Computed properties of Mg4CoRh3Si2 (Amm2)

This crystal was modelled from Mg2Co2Ge (P4/mbm) by replacing Ge by Si, then replacing 75% of the Co by Rh in an ordered pattern.

Method
Structure relaxed by r2SCAN in our DFT code. Also run on that structure: the hybrid HSE06 (our DFT code). Relaxed separately: the machine-learned potential MACE-MPA-0.

Computing times, on virtual CPUs of a shared AMD EPYC server
Method | k-points | One run
r2SCAN (our DFT code) | 6×6×8 | 2 min on 1 CPU
r2SCAN (VASP) | 6×6×8 | not given
OFR2 (VASP) | 6×6×8 | not given
r2SCAN (our DFT code, second run) | 6×6×8 | 75 s on 1 CPU
HSE06 (our DFT code) | 6×6×8 | 95 s on 8 CPUs
MACE-MPA-0 | n/a | under 1 s on 1 CPU
One run is the wall time to compute the 10-atom cell from scratch, at fixed geometry with those k-points, plus any analysis of its bands, orbitals and charges, which differs between methods.

The properties listed below are for a state with no moment on Co. HSE06 tends to make a metal's bands too wide and its moments too large, so a GGA is often nearer to measurement. The density of states is a broadened average over interpolated bands, and can be 20% or more from the value at the Fermi level itself.

Properties
Formation energy (eV/atom): r2SCAN gives −0.538, MACE-MPA-0 gives −0.538
Volume per atom (Å³): r2SCAN gives 15.46, MACE-MPA-0 gives 15.62
Bulk modulus (GPa): MACE-MPA-0 gives 107
Density of states within 0.4 eV of E_F (states/eV per atom): r2SCAN gives 0.43, HSE06 gives 0.33

It has no band gap in r2SCAN. It has none in HSE06 either.

Stability
At 0 K, MACE-MPA-0 finds no imaginary vibration in a supercell of 80 atoms. Its r2SCAN energy of mixing from Mg2Co2Si and Mg2Rh2Si in the P4/mbm structure is +7 meV/atom.

Structure
The crystal is orthorhombic (Amm2). Its primitive cell in fractional coordinates:
a, b, c = 6.014, 6.014, 4.276 Å; α, β, γ = 90°, 90°, 90.43°
Mg 0.1605 0.6676 0
Mg 0.8324 0.3395 0
Mg 0.3337 0.1663 0
Mg 0.6699 0.8301 0
Rh 0.3487 0.8468 0.5
Rh 0.6532 0.1513 0.5
Rh 0.1442 0.3558 0.5
Co 0.8509 0.6491 0.5
Si 0.9971 0.9906 0.5
Si 0.5094 0.5029 0.5